Relaxed structures: HgIn2PbI3Cl

The I and Cl atoms of HgIn2PbI3Cl were arranged in different patterns on the sites that they share. All patterns used one cell of 16 atoms with 8 of these sites, and the atoms and the lattice relaxed.

HgIn2PbI3Cl (P1), Cm order with 42% unlike pairs, relaxed in r2SCAN (VASP):
16
Lattice="-6.7007 2.2851 0.0083 0.0003 9.1412 0.0002 -3.1507 -2.2856 -9.4907" pbc="T T T"
I -5.224 -0.001 -8.948
I -5.223 4.57 -8.948
I -2.155 2.286 -6.467
I -2.155 6.856 -6.467
In -6.478 2.286 -6.304
In -6.478 6.856 -6.304
Hg -4.789 0 -4.707
Hg -4.788 4.57 -4.707
I -7.7 2.284 -3.099
I -7.7 6.855 -3.099
In -3.373 2.286 -2.698
In -3.372 6.856 -2.698
Cl -4.919 4.57 -0.872
Cl -4.919 9.14 -0.872
Pb -6.543 2.285 -0.084
Pb -6.543 6.855 -0.084

HgIn2PbI3Cl (P1), Cm order with 42% unlike pairs, relaxed in PBEsol (VASP):
16
Lattice="-6.3692 2.2575 0.0086 0.0004 9.0311 -0.001 -2.9938 -2.2568 -9.3024" pbc="T T T"
I -5.027 0.002 -8.715
I -5.027 4.517 -8.715
I -2.066 2.259 -6.256
I -2.065 6.774 -6.256
In -6.04 2.256 -6.177
In -6.04 6.772 -6.178
Hg -4.531 0 -4.63
Hg -4.53 4.515 -4.63
I -7.316 2.257 -3.03
I -7.316 6.773 -3.03
In -3.299 2.259 -2.74
In -3.299 6.774 -2.74
Cl -4.649 4.516 -0.923
Cl -4.649 9.032 -0.924
Pb -6.211 2.258 -0.051
Pb -6.211 6.774 -0.051

HgIn2PbI3Cl (P-1), P1 order with 47% unlike pairs, relaxed in PBEsol (VASP):
{"group": "P-1", "cell": {"a": 6.905, "b": 8.989, "c": 10.057, "alpha": 103.25, "beta": 103.93, "gamma": 107.12}, "sites": [["Cl", "2i", 0.2913, 0.3392, 0.0866], ["Hg", "1f", 0.5, 0, 0.5], ["Hg", "1h", 0.5, 0.5, 0.5], ["I", "2i", 0.0047, 0.9258, 0.6755], ["I", "2i", 0.0143, 0.5849, 0.3287], ["I", "2i", 0.3605, 0.8464, 0.0759], ["In", "2i", 0.3527, 0.2605, 0.6631], ["In", "2i", 0.3683, 0.7504, 0.7006], ["Pb", "1a", 0, 0, 0], ["Pb", "1c", 0, 0.5, 0]]}

HgIn2PbI3Cl (P1), P1 order with 40% unlike pairs, relaxed in PBEsol (VASP):
16
Lattice="-6.687 2.286 0.0308 -0.0108 9.1096 -0.0212 -3.1035 -2.2509 -9.0035" pbc="T T T"
I -5.173 4.518 -8.435
I -5.293 0.057 -8.34
I -8.792 4.629 -6.135
In -6.393 2.337 -5.983
I -2.107 6.832 -6.009
In -6.497 6.883 -5.625
Hg -4.607 0.09 -4.592
Hg -4.751 4.575 -4.548
I -1.079 0.066 -2.968
Cl -1.048 4.499 -2.912
In -3.267 2.469 -2.768
In -3.161 6.623 -2.67
I -4.8 9.122 -0.992
Cl -4.974 4.513 -0.801
Pb -6.68 6.728 -0.166
Pb -6.674 2.358 0.017

HgIn2PbI3Cl (P1), Cm order with 37% unlike pairs, relaxed in r2SCAN (VASP):
16
Lattice="-7.219 2.3431 0.1481 0.0003 9.3737 -0.0004 -3.1528 -2.3431 -8.8692" pbc="T T T"
Pb -10.274 4.687 -8.549
Pb -10.273 9.373 -8.549
I -5.102 0 -7.907
I -5.102 4.687 -7.907
In -7.137 2.342 -6.044
In -7.137 7.029 -6.044
Cl -9.164 4.688 -5.87
Cl -9.164 9.374 -5.87
Hg -5.498 4.687 -4.185
Hg -5.498 9.374 -4.186
In -3.337 2.344 -3.365
In -3.337 7.031 -3.365
I -1.132 0 -2.85
I -1.132 4.687 -2.85
I -5.028 4.686 -0.476
I -5.028 9.373 -0.476

HgIn2PbI3Cl (P1), Cm order with 37% unlike pairs, relaxed in PBEsol (VASP):
16
Lattice="-6.9434 2.3008 0.126 0.0004 9.205 0.0009 -3.0557 -2.3021 -8.665" pbc="T T T"
Pb -9.869 4.601 -8.379
Pb -9.869 9.204 -8.378
I -4.966 -0.001 -7.761
I -4.966 4.601 -7.761
In -6.827 2.298 -5.879
In -6.827 6.901 -5.878
Cl -8.815 4.602 -5.723
Cl -8.815 9.204 -5.722
Hg -5.335 4.602 -4.116
Hg -5.334 9.204 -4.116
In -3.333 2.303 -3.198
In -3.333 6.905 -3.198
I -1.095 0 -2.8
I -1.095 4.603 -2.8
I -4.755 4.602 -0.568
I -4.755 9.204 -0.567
